Relaxed structures: PdSn4

Films of PdSn4 with (110) faces were cut to different thicknesses. Each has the bulk's composition, and bare surfaces. The in-plane lattice was held at the bulk's, and all atoms relaxed.

The (110) surface of PdSn4 (Ccce), 5.6 Å film, relaxed in r2SCAN (VASP):
10
Lattice="6.4474 0 0 0 6.6436 0 0 0 18.1106" pbc="T T F"
Sn 4.78 6.424 6.744
Sn 1.977 3.344 7.71
Sn 1.885 6.419 7.698
Pd 6.359 1.605 7.976
Sn 5.359 4.032 8.484
Sn 4.312 0.753 9.627
Pd 3.312 3.18 10.134
Sn 1.246 1.442 10.4
Sn 1.339 5.01 10.413
Sn 4.891 5.005 11.366

The (110) surface of PdSn4 (Ccce), 5.6 Å film, relaxed in PBEsol (VASP):
10
Lattice="6.4097 0 0 0 6.5595 0 0 0 18.1106" pbc="T T F"
Sn 4.724 6.347 6.728
Sn 2.041 3.222 7.715
Sn 1.843 6.308 7.693
Pd 6.304 1.578 7.957
Sn 5.351 3.997 8.498
Sn 4.264 0.728 9.613
Pd 3.31 3.147 10.154
Sn 1.163 1.503 10.395
Sn 1.362 4.977 10.418
Sn 4.891 4.937 11.383

The (110) surface of PdSn4 (Ccce), 8.4 Å film, relaxed in r2SCAN (VASP):
15
Lattice="6.4474 0 0 0 6.6436 0 0 0 20.9124" pbc="T T F"
Sn 4.966 6.441 6.802
Sn 2.061 6.512 7.573
Sn 2.134 3.55 7.859
Pd 0.154 1.725 7.967
Sn 5.254 3.983 8.483
Sn 4.461 0.94 9.493
Sn 1.283 1.36 10.43
Pd 3.35 3.19 10.456
Sn 1.283 5.02 10.482
Sn 4.461 5.441 11.42
Sn 5.254 2.398 12.43
Pd 0.154 4.656 12.946
Sn 2.134 2.831 13.053
Sn 2.061 6.512 13.34
Sn 4.966 6.584 14.111

The (110) surface of PdSn4 (Ccce), 11.2 Å film, relaxed in r2SCAN (VASP):
20
Lattice="6.4474 0 0 0 6.6436 0 0 0 23.7143" pbc="T T F"
Sn 4.585 6.563 6.743
Sn 1.641 0.012 7.433
Pd 6.164 1.823 7.953
Sn 1.703 3.683 7.975
Sn 4.866 4.12 8.477
Sn 3.987 0.98 9.439
Sn 0.972 1.486 10.337
Pd 3.071 3.311 10.502
Sn 1.005 5.18 10.566
Sn 4.466 5.467 11.427
Sn 5.205 2.509 12.287
Sn 2.219 2.796 13.149
Pd 0.153 4.665 13.212
Sn 2.252 6.49 13.378
Sn 5.684 0.352 14.275
Sn 4.805 3.856 15.237
Sn 1.521 4.293 15.739
Pd 3.507 6.153 15.761
Sn 1.583 1.32 16.282
Sn 5.086 1.413 16.971

The (110) surface of PdSn4 (Ccce), 11.2 Å film, relaxed in PBEsol (VASP):
20
Lattice="6.4097 0 0 0 6.5595 0 0 0 23.7143" pbc="T T F"
Sn 4.609 6.41 6.771
Sn 1.679 6.45 7.505
Pd 6.194 1.722 7.974
Sn 1.868 3.451 7.961
Sn 4.977 4.034 8.57
Sn 4.017 0.92 9.45
Sn 0.999 1.419 10.385
Pd 3.099 3.226 10.52
Sn 1 5.005 10.538
Sn 4.395 5.41 11.499
Sn 5.219 2.465 12.215
Sn 2.205 2.87 13.177
Pd 0.106 4.649 13.195
Sn 2.206 6.456 13.33
Sn 5.597 0.396 14.264
Sn 4.637 3.842 15.145
Pd 3.421 6.153 15.74
Sn 1.337 4.424 15.753
Sn 1.526 1.425 16.209
Sn 5.006 1.465 16.944
